Relaxed structures: BaPt2InSn

Films of BaPt2InSn with (010) faces were cut to different thicknesses. Each has the bulk's composition, and bare surfaces. Indices refer to the conventional cell of the ordered crystal (P21/m). The in-plane lattice was held at the bulk's, and all atoms relaxed.

BaPt2InSn (P21/m), relaxed in PBEsol:
{"group": "P2_1/m", "cell": {"a": 4.85, "b": 4.654, "c": 10.541, "beta": 92.69}, "sites": [["Ba", "2e", 0.2326, 0.75, 0.2452], ["In", "2e", 0.2441, 0.25, 0.4977], ["Pt", "2e", 0.1775, 0.25, 0.9973], ["Pt", "2e", 0.2701, 0.75, 0.6333], ["Sn", "2e", 0.3099, 0.75, 0.8877]]}

The (010) surface of BaPt2InSn (P21/m), 4.7 Å film, relaxed in r2SCAN:
10
Lattice="10.6162 0.0176 0 -0.2208 4.886 0 0 0 15.3317" pbc="T T F"
Ba 8.071 3.637 6.212
In 4.639 1.668 6.336
Sn 1.314 3.692 6.474
Pt 0.324 1.212 6.918
Pt 3.799 4.096 7.32
Pt 6.596 0.807 8.012
Pt 10.072 3.691 8.414
Sn 9.082 1.211 8.858
In 5.756 3.235 8.996
Ba 2.324 1.266 9.119

The (010) surface of BaPt2InSn (P21/m), 4.7 Å film, relaxed in PBEsol:
10
Lattice="10.5413 -0.0006 0 -0.2275 4.8445 0 0 0 15.3317" pbc="T T F"
Ba 8.022 3.557 6.237
In 4.55 1.695 6.335
Sn 1.331 3.675 6.502
Pt 0.333 1.21 6.923
Pt 3.804 4.096 7.371
Pt 6.51 0.748 7.961
Pt 9.981 3.634 8.408
Sn 8.983 1.169 8.829
In 5.764 3.149 8.997
Ba 2.292 1.286 9.095

The (010) surface of BaPt2InSn (P21/m), 7.0 Å film, relaxed in r2SCAN:
15
Lattice="10.6162 0.0176 0 -0.2208 4.886 0 0 0 17.6579" pbc="T T F"
Sn 1.026 3.494 6.356
Ba 7.987 3.722 6.442
In 5.1 1.181 6.512
Pt 3.676 3.557 6.638
Pt 0.086 1.018 6.674
Ba 2.466 1.169 8.829
Pt 6.642 1.264 8.829
Sn 9.279 1.398 8.829
In 5.217 3.66 8.829
Pt 10.379 3.858 8.829
Pt 0.086 1.018 10.985
Pt 3.676 3.557 11.021
In 5.1 1.181 11.147
Ba 7.987 3.722 11.217
Sn 1.026 3.494 11.302

The (010) surface of BaPt2InSn (P21/m), 7.0 Å film, relaxed in PBEsol:
15
Lattice="10.5413 -0.0006 0 -0.2275 4.8445 0 0 0 17.6579" pbc="T T F"
Sn 1.022 3.449 6.363
In 5.039 1.161 6.534
Ba 7.925 3.688 6.509
Pt 3.649 3.517 6.642
Pt 0.089 0.99 6.689
Ba 2.442 1.164 8.829
Pt 6.595 1.252 8.829
Sn 9.209 1.387 8.829
In 5.178 3.623 8.829
Pt 10.308 3.821 8.83
Pt 0.089 0.99 10.969
Pt 3.649 3.517 11.016
In 5.039 1.161 11.125
Ba 7.925 3.688 11.15
Sn 1.022 3.449 11.296

The (010) surface of BaPt2InSn (P21/m), 9.3 Å film, relaxed in r2SCAN:
20
Lattice="10.6162 0.0176 0 -0.2208 4.886 0 0 0 19.9856" pbc="T T F"
Sn 1.098 3.755 6.171
In 5.132 1.359 6.482
Ba 8.049 3.824 6.481
Pt 0.173 1.295 6.718
Pt 3.731 3.762 6.657
Pt -0.178 3.926 8.571
Ba 2.527 1.246 8.769
Pt 6.709 1.342 8.769
In 5.246 3.739 8.873
Sn 9.409 1.438 8.977
Sn 0.987 3.466 11.008
In 5.149 1.165 11.113
Pt 3.687 3.561 11.216
Ba 7.868 3.658 11.217
Pt -0.043 0.96 11.414
Pt 6.664 1.141 13.328
Pt 10.223 3.609 13.267
Ba 2.346 1.08 13.504
In 5.264 3.545 13.503
Sn 9.298 1.148 13.815

The (010) surface of BaPt2InSn (P21/m), 9.3 Å film, relaxed in PBEsol:
20
Lattice="10.5413 -0.0006 0 -0.2275 4.8445 0 0 0 19.9856" pbc="T T F"
Sn 1.094 3.765 6.193
In 5.09 1.38 6.502
Ba 7.982 3.818 6.57
Pt 3.708 3.763 6.669
Pt 0.175 1.325 6.759
Pt -0.179 3.927 8.587
Ba 2.518 1.24 8.764
Pt 6.662 1.337 8.772
In 5.195 3.708 8.894
Sn 9.33 1.439 9.005
Sn 0.984 3.405 10.981
In 5.119 1.136 11.092
Pt 3.652 3.507 11.214
Ba 7.796 3.604 11.221
Pt 10.493 0.917 11.399
Pt 10.139 3.519 13.226
Pt 6.606 1.081 13.317
Ba 2.331 1.026 13.416
In 5.224 3.464 13.484
Sn 9.22 1.079 13.793
